Crystal record: Y2Pt3Cu (R-3m)

This crystal was modelled from Y2Ru3Cu (R-3m) by replacing Ru by Pt.

How was it computed?
We optimised the atoms and lattice with plane-wave PBEsol in our DFT code, keeping the symmetry. For comparison we relaxed it with the machine-learned potential MACE-MPA-0.

Computing times, on virtual CPUs of a shared AMD EPYC server
Method | k-points | One run
PBEsol (our DFT code) | 8×8×8 | 33 s on 1 CPU
r2SCAN (our DFT code) | 8×8×8 | 50 s on 1 CPU
OFR2 (VASP) | 8×8×8 | not given
HSE06 (our DFT code) | 7×7×7 | 42 s on 6 CPUs
MACE-MPA-0 | n/a | under 1 s on 1 CPU
One run is the wall time to compute the 6-atom cell from scratch, at fixed geometry with those k-points, plus any analysis of its bands, orbitals and charges, which differs between methods.

The plasma energy is the unscreened one, from the bands' slopes on the Fermi surface, which was sampled on a fine grid of its own, and not on the k-mesh. It is not the plasmon's energy, which is shifted by transitions between bands. Among metals that have been measured, Drude fits to optical data mostly come within 10% of such values for simple and noble metals. They are up to about 40% lower for transition metals and their compounds, and lower still for strongly correlated ones. The mean over directions is a root mean square. Spin-orbit coupling can matter with Pt: in tests on metals with 5d elements, it lowered the plasma energy by 5% typically and 17% at most. The resistivity is only the part that phonons cause in a perfect, ordered crystal, by the Boltzmann equation with harmonic phonons and no thermal expansion. In tests, half of 74 compounds measured 1.1 to 2 times r2SCAN's value, or 1.2 to 2.1 times PBEsol's, in part from their defects. A quarter measured more, carbides often several times as much, and a few about a third less than was computed. Spin-orbit coupling is left out, and can matter with Pt: in tests with Ta, W, Re, Ir and Pt, leaving it out put the resistivity 4 to 36% low. The mean over directions is the inverse of the mean conductivity, and is near a polycrystal's value.

Where are the atoms?
The crystal is trigonal (R-3m). Its primitive cell in POSCAR format:
Y2Pt3Cu
1.0
2.718 1.5692 4.1361
-2.718 1.5692 4.1361
0 -3.1385 4.1361
Cu Y Pt
1 2 3
Direct
0 0 0
0.3737 0.3737 0.3737
0.6263 0.6263 0.6263
0 0 0.5
0.5 0 0
0 0.5 0

What is known of its stability?
At 0 K, PBEsol finds no imaginary vibration in a supercell of 48 atoms.

What does the calculation predict?
Formation energy (eV/atom): PBEsol gives −0.971, MACE-MPA-0 gives −0.975
Volume per atom (Å³): PBEsol gives 17.64, MACE-MPA-0 gives 18.39
Resistivity from phonons at 300 K (mean over directions), in μΩ cm: PBEsol gives 25.9
Drude plasma energy (mean over directions), in eV: PBEsol gives 3.95

It has no band gap in PBEsol. It has none in HSE06 either.